La4Pt4Bi3Sb (P-43m)

This crystal was built from DyPtBi (F-43m) by replacing Dy by La, then replacing 25% of the Bi by Sb in an ordered pattern.

The geometry is from PBEsol (our DFT code, 420 eV cutoff) under symmetry constraints. Single-point runs followed with the hybrid PBEsol0 (VASP). Values from the machine-learned potential MACE-MPA-0+D3(BJ) and r2SCAN (our DFT code) follow a separate relaxation.

Computing times, on virtual CPUs of a shared Intel Xeon (Granite Rapids) server
Method | k-points | One run
PBEsol (our DFT code) | 4×4×4 | 86 s on 1 CPU
r2SCAN (our DFT code) | 4×4×4 | 64 s on 1 CPU
PBEsol0 (VASP) | 2×2×2 | not given
MACE-MPA-0+D3(BJ) | n/a | under 1 s on 1 CPU
One run is the wall time to compute the 12-atom cell from scratch, at fixed geometry with those k-points, plus any analysis of its bands, orbitals and charges, which differs between methods.

Spin-orbit coupling is left out of the properties listed below, though the crystal holds Bi and Pt.

The crystal is cubic (P-43m). Its primitive cell in fractional coordinates:
a, b, c = 6.841, 6.841, 6.841 Å; α, β, γ = 90°, 90°, 90°
La 0.5 0.5 0.5
La 0.5 0 0
La 0 0.5 0
La 0 0 0.5
Pt 0.7553 0.7553 0.7553
Pt 0.7553 0.2447 0.2447
Pt 0.2447 0.7553 0.2447
Pt 0.2447 0.2447 0.7553
Sb 0 0 0
Bi 0 0.5 0.5
Bi 0.5 0 0.5
Bi 0.5 0.5 0

Property | PBEsol | PBEsol0 | MACE-MPA-0+D3(BJ) | r2SCAN
Band gap (eV) | 0.00 | 0.63 | n/a | 0.00
Formation energy (eV/atom) | −1.053 | n/a | −1.052 | −1.200
Volume per atom (Å³) | 26.68 | n/a | 26.58 | 27.54
Bulk modulus (GPa) | 90 | n/a | 94 | 86
Shear modulus (GPa) | 36 | n/a | 34 | 34
Debye temperature from elasticity (K) | 203 | n/a | 197 | 198

It has no band gap in PBEsol.

At 0 K, PBEsol finds no imaginary vibration at the zone centre.